Ti4W4Co4Ni3Pt (Immm)

This crystal was modelled from TiWCoPt (Pmmm; itself made from TiCo3 by substitution) by replacing 75% of the Pt by Ni in an ordered pattern.

How was it computed?
VASP relaxed the cell in r2SCAN, with PBE PAW potentials (Ti_sv, Co, Ni, W_sv, Pt), a 450 eV cutoff, Gaussian smearing of 0.1 eV. A copy was also relaxed with PBEsol (VASP).

Computing times, on virtual CPUs of a shared Intel Xeon server
Method | k-points | One run
r2SCAN (VASP) | 6×6×6 | 4.8 min on 16 CPUs
PBEsol (VASP) | 6×6×6 | 2.6 min on 8 CPUs
One run is the wall time to compute the 16-atom cell from scratch, at fixed geometry with those k-points, plus any analysis of its bands, orbitals and charges, which differs between methods.

The properties listed below are for a state with no moment on Co or Ni. The density of states is a broadened average over interpolated bands, and can be 20% or more from the value at the Fermi level itself.

Where are the atoms?
The crystal is orthorhombic (Immm). Its primitive cell in POSCAR format:
Ti4W4Co4Ni3Pt
1.0
3.9063 3.6235 3.727
-3.9063 3.6235 -3.727
-3.9063 3.6235 3.727
Ti Co W Ni Pt
4 4 4 3 1
Direct
0.0024 0.0091 0.9933
0.0024 0.4956 0.5067
0.4976 0.9909 0.5067
0.4976 0.5044 0.9933
0.2507 0.7501 0.9993
0.2493 0.2499 0.5007
0.7494 0.7501 0.5007
0.7506 0.2499 0.9993
0.498 0.2407 0.7613
0.498 0.7593 0.2426
0.002 0.2407 0.2574
0.002 0.7593 0.7387
0.25 0 0.25
0.25 0.5 0.75
0.75 0 0.75
0.75 0.5 0.25

What does the calculation predict?
Property | Method and value
Formation energy (eV/atom) | r2SCAN gives −0.072, PBEsol gives −0.174
Volume per atom (Å³) | r2SCAN gives 13.19, PBEsol gives 12.95
Density of states within 0.4 eV of E_F (states/eV per atom) | r2SCAN gives 0.93, PBEsol gives 0.98

It has no band gap in r2SCAN. The force field EAM has no result, as it relaxes the crystal to another structure.

What is known of its stability?
At 0 K, the machine-learned potential MACE-MPA-0 finds no imaginary vibration at the zone centre. Its r2SCAN energy of mixing from TiWCoPt and TiWCoNi in the Pmmm structure is +5 meV/atom.